Relaxed structures: GeSi2N4

Biaxial strain was applied to GeSi2N4 in the (001) plane. Positive strain is tensile. Indices refer to the conventional cell of the ordered crystal (P21/m). On the hexagonal axes of the simpler crystal in which Si and Ge aren't told apart, (001) is of the type {10-10}. The atoms and the rest of the lattice relaxed, so that the only stress is the imposed one.

GeSi2N4 (P21/m), -0.8% biaxial strain in the (001) plane, relaxed in PBE (GPAW):
{"group": "P2_1/m", "cell": {"a": 7.751, "b": 2.97, "c": 7.871, "beta": 119.32}, "sites": [["Ge", "2e", 0.2314, 0.25, 0.8281], ["N", "2e", 0.0416, 0.75, 0.3407], ["N", "2e", 0.3029, 0.75, 0.9847], ["N", "2e", 0.3312, 0.25, 0.303], ["N", "2e", 0.3382, 0.25, 0.6623], ["Si", "2e", 0.1799, 0.25, 0.4108], ["Si", "2e", 0.4056, 0.75, 0.2377]]}

GeSi2N4 (P21/m), +0.8% biaxial strain in the (001) plane, relaxed in PBE (GPAW):
{"group": "P2_1/m", "cell": {"a": 7.83, "b": 3.018, "c": 7.854, "beta": 119.72}, "sites": [["Ge", "2e", 0.4049, 0.75, 0.2311], ["N", "2e", 0.0321, 0.75, 0.3333], ["N", "2e", 0.2923, 0.75, 0.957], ["N", "2e", 0.3225, 0.25, 0.3048], ["N", "2e", 0.3227, 0.25, 0.663], ["Si", "2e", 0.1702, 0.25, 0.4083], ["Si", "2e", 0.225, 0.25, 0.8204]]}

GeSi2N4 (P21/m), +1.6% biaxial strain in the (001) plane, relaxed in PBE (GPAW):
{"group": "P2_1/m", "cell": {"a": 7.81, "b": 3.042, "c": 7.836, "beta": 119.02}, "sites": [["Ge", "2e", 0.4055, 0.75, 0.2308], ["N", "2e", 0.034, 0.75, 0.3343], ["N", "2e", 0.289, 0.75, 0.9564], ["N", "2e", 0.3221, 0.25, 0.6636], ["N", "2e", 0.3245, 0.25, 0.3055], ["Si", "2e", 0.1712, 0.25, 0.4097], ["Si", "2e", 0.222, 0.25, 0.8205]]}

GeSi2N4 (P21/m), +1.6% biaxial strain in the (001) plane, other dimensions held, relaxed in PBE (GPAW):
{"group": "P2_1/m", "cell": {"a": 7.881, "b": 3.042, "c": 7.905, "beta": 119.62}, "sites": [["Ge", "2e", 0.4047, 0.75, 0.2298], ["N", "2e", 0.0334, 0.75, 0.3336], ["N", "2e", 0.2909, 0.75, 0.9556], ["N", "2e", 0.3226, 0.25, 0.6628], ["N", "2e", 0.323, 0.25, 0.3039], ["Si", "2e", 0.1714, 0.25, 0.4083], ["Si", "2e", 0.2234, 0.25, 0.819]]}
